Relaxed structures: Ag2CO3

Hydrostatic pressure was applied to Ag2CO3. The atoms and the lattice relaxed at each pressure.

Ag2CO3 (P21/m), relaxed in CAM-B3LYP (our DFT code) (doubtful: it relaxed to a cell whose proportions differ from the given one's by over 8%):
{"group": "P2_1/m", "cell": {"a": 3.513, "b": 9.677, "c": 5.026, "beta": 99.48}, "sites": [["Ag", "4f", 0.1994, 0.5746, 0.2249], ["C", "2e", 0.1884, 0.25, 0.282], ["O", "2e", 0.0008, 0.75, 0.9598], ["O", "4f", 0.2805, 0.1358, 0.403]]}

Ag2CO3 (P21/m), at 2.5 GPa, relaxed in r2SCAN (our DFT code):
{"group": "P2_1/m", "cell": {"a": 3.09, "b": 9.574, "c": 4.847, "beta": 91.27}, "sites": [["Ag", "4f", 0.2334, 0.5734, 0.1994], ["C", "2e", 0.2283, 0.25, 0.2826], ["O", "2e", 0.0691, 0.25, 0.033], ["O", "4f", 0.3086, 0.1341, 0.4053]]}

Ag2CO3 (P21/m), at 2.5 GPa, relaxed in PBEsol (our DFT code):
{"group": "P2_1/m", "cell": {"a": 3.049, "b": 9.534, "c": 4.886, "beta": 93.66}, "sites": [["Ag", "4f", 0.2428, 0.5706, 0.1984], ["C", "2e", 0.1953, 0.25, 0.285], ["O", "2e", 0.0085, 0.25, 0.0383], ["O", "4f", 0.2868, 0.1333, 0.4072]]}

Ag2CO3 (P21/m), at 2.5 GPa, relaxed in LDA (VASP):
{"group": "P2_1/m", "cell": {"a": 2.965, "b": 9.426, "c": 4.834, "beta": 93.23}, "sites": [["Ag", "4f", 0.244, 0.5712, 0.1992], ["C", "2e", 0.191, 0.25, 0.2869], ["O", "2e", 0.0037, 0.75, 0.96], ["O", "4f", 0.2853, 0.1322, 0.4094]]}

Ag2CO3 (P21/m), at 2.5 GPa, relaxed in HSE06 (our DFT code):
{"group": "P2_1/m", "cell": {"a": 3.228, "b": 9.606, "c": 4.868, "beta": 93.52}, "sites": [["Ag", "4f", 0.2297, 0.5738, 0.207], ["C", "2e", 0.2161, 0.25, 0.2777], ["O", "2e", 0.0427, 0.25, 0.0324], ["O", "4f", 0.3025, 0.1351, 0.3991]]}

Ag2CO3 (P21/m), at 2.5 GPa, relaxed in CAM-B3LYP (our DFT code):
{"group": "P2_1/m", "cell": {"a": 3.28, "b": 9.617, "c": 4.877, "beta": 94.55}, "sites": [["Ag", "4f", 0.2253, 0.5746, 0.2125], ["C", "2e", 0.2037, 0.25, 0.2814], ["O", "2e", 0.0199, 0.25, 0.0389], ["O", "4f", 0.294, 0.1353, 0.4019]]}

Ag2CO3 (P21/m), at 5 GPa, relaxed in r2SCAN (our DFT code):
{"group": "P2_1/m", "cell": {"a": 3.028, "b": 9.511, "c": 4.81, "beta": 90.37}, "sites": [["Ag", "4f", 0.2304, 0.0747, 0.8013], ["C", "2e", 0.2464, 0.75, 0.7192], ["O", "2e", 0.1005, 0.75, 0.9718], ["O", "4f", 0.3213, 0.6335, 0.5957]]}

Ag2CO3 (P21/m), at 5 GPa, relaxed in PBEsol (our DFT code):
{"group": "P2_1/m", "cell": {"a": 2.988, "b": 9.485, "c": 4.836, "beta": 91.94}, "sites": [["Ag", "4f", 0.2393, 0.5719, 0.198], ["C", "2e", 0.2135, 0.25, 0.2838], ["O", "2e", 0.0384, 0.25, 0.0343], ["O", "4f", 0.3003, 0.1329, 0.4069]]}

Ag2CO3 (P21/m), at 5 GPa, relaxed in LDA (VASP):
{"group": "P2_1/m", "cell": {"a": 2.92, "b": 9.384, "c": 4.795, "beta": 91.92}, "sites": [["Ag", "4f", 0.2415, 0.5721, 0.1987], ["C", "2e", 0.2052, 0.25, 0.2863], ["O", "2e", 0.0191, 0.25, 0.0372], ["O", "4f", 0.2959, 0.1318, 0.4093]]}

Ag2CO3 (P21/m), at 5 GPa, relaxed in HSE06 (our DFT code):
{"group": "P2_1/m", "cell": {"a": 3.126, "b": 9.535, "c": 4.811, "beta": 91.08}, "sites": [["Ag", "4f", 0.2287, 0.5754, 0.205], ["C", "2e", 0.2401, 0.25, 0.2749], ["O", "2e", 0.083, 0.25, 0.0256], ["O", "4f", 0.3198, 0.1344, 0.3973]]}

Ag2CO3 (P21/m), at 5 GPa, relaxed in CAM-B3LYP (our DFT code):
{"group": "P2_1/m", "cell": {"a": 3.165, "b": 9.551, "c": 4.816, "beta": 91.94}, "sites": [["Ag", "4f", 0.2291, 0.576, 0.2089], ["C", "2e", 0.2275, 0.25, 0.2777], ["O", "2e", 0.0597, 0.25, 0.0314], ["O", "4f", 0.3115, 0.1346, 0.3991]]}

Ag2CO3 (P21/m), at 7.5 GPa, relaxed in r2SCAN (our DFT code):
{"group": "P2_1/m", "cell": {"a": 2.982, "b": 9.46, "c": 4.781, "beta": 91.58}, "sites": [["Ag", "4f", 0.2276, 0.0755, 0.8016], ["C", "2e", 0.259, 0.75, 0.7202], ["O", "2e", 0.1212, 0.75, 0.9747], ["O", "4f", 0.3306, 0.6331, 0.5962]]}

Ag2CO3 (P21/m), at 7.5 GPa, relaxed in PBEsol (our DFT code):
{"group": "P2_1/m", "cell": {"a": 2.941, "b": 9.435, "c": 4.799, "beta": 90.62}, "sites": [["Ag", "4f", 0.2365, 0.573, 0.1977], ["C", "2e", 0.2285, 0.25, 0.2828], ["O", "2e", 0.0633, 0.25, 0.0308], ["O", "4f", 0.3113, 0.1324, 0.4065]]}

Ag2CO3 (P21/m), at 7.5 GPa, relaxed in LDA (VASP):
{"group": "P2_1/m", "cell": {"a": 2.883, "b": 9.343, "c": 4.761, "beta": 90.73}, "sites": [["Ag", "4f", 0.2386, 0.5731, 0.1984], ["C", "2e", 0.2201, 0.25, 0.2849], ["O", "2e", 0.043, 0.25, 0.0337], ["O", "4f", 0.3072, 0.1314, 0.4086]]}

Ag2CO3 (P21/m), at 7.5 GPa, relaxed in HSE06 (our DFT code):
{"group": "P2_1/m", "cell": {"a": 3.058, "b": 9.473, "c": 4.775, "beta": 90.61}, "sites": [["Ag", "4f", 0.2257, 0.0765, 0.7959], ["C", "2e", 0.2575, 0.75, 0.7268], ["O", "2e", 0.1117, 0.75, 0.9787], ["O", "4f", 0.3327, 0.6338, 0.6038]]}

Ag2CO3 (P21/m), at 7.5 GPa, relaxed in CAM-B3LYP (our DFT code):
{"group": "P2_1/m", "cell": {"a": 3.093, "b": 9.491, "c": 4.776, "beta": 90.12}, "sites": [["Ag", "4f", 0.2275, 0.5771, 0.2074], ["C", "2e", 0.2476, 0.25, 0.2748], ["O", "2e", 0.0932, 0.25, 0.0251], ["O", "4f", 0.3262, 0.1341, 0.397]]}

Ag2CO3 (P21/m), at 10 GPa, relaxed in r2SCAN (our DFT code):
{"group": "P2_1/m", "cell": {"a": 2.946, "b": 9.416, "c": 4.756, "beta": 92.53}, "sites": [["Ag", "4f", 0.224, 0.0759, 0.8016], ["C", "2e", 0.2694, 0.75, 0.7208], ["O", "2e", 0.135, 0.75, 0.9762], ["O", "4f", 0.3399, 0.6327, 0.5967]]}

Ag2CO3 (P21/m), at 10 GPa, relaxed in PBEsol (our DFT code):
{"group": "P2_1/m", "cell": {"a": 2.905, "b": 9.387, "c": 4.766, "beta": 90.61}, "sites": [["Ag", "4f", 0.2326, 0.0739, 0.8026], ["C", "2e", 0.2435, 0.75, 0.7184], ["O", "2e", 0.0868, 0.75, 0.9724], ["O", "4f", 0.3231, 0.632, 0.5942]]}

Ag2CO3 (P21/m), at 10 GPa, relaxed in LDA (VASP):
{"group": "P2_1/m", "cell": {"a": 2.852, "b": 9.305, "c": 4.73, "beta": 90.33}, "sites": [["Ag", "4f", 0.2353, 0.0738, 0.8018], ["C", "2e", 0.234, 0.75, 0.7166], ["O", "2e", 0.0648, 0.75, 0.9698], ["O", "4f", 0.318, 0.6311, 0.5923]]}

Ag2CO3 (P21/m), at 10 GPa, relaxed in HSE06 (our DFT code):
{"group": "P2_1/m", "cell": {"a": 3.008, "b": 9.425, "c": 4.746, "beta": 91.83}, "sites": [["Ag", "4f", 0.2229, 0.077, 0.7963], ["C", "2e", 0.2692, 0.75, 0.7275], ["O", "2e", 0.1295, 0.75, 0.9808], ["O", "4f", 0.3421, 0.6333, 0.6041]]}

Ag2CO3 (P21/m), at 10 GPa, relaxed in CAM-B3LYP (our DFT code):
{"group": "P2_1/m", "cell": {"a": 3.038, "b": 9.441, "c": 4.749, "beta": 91.17}, "sites": [["Ag", "4f", 0.2256, 0.0778, 0.7935], ["C", "2e", 0.2608, 0.75, 0.7266], ["O", "2e", 0.1151, 0.75, 0.9783], ["O", "4f", 0.336, 0.6336, 0.604]]}
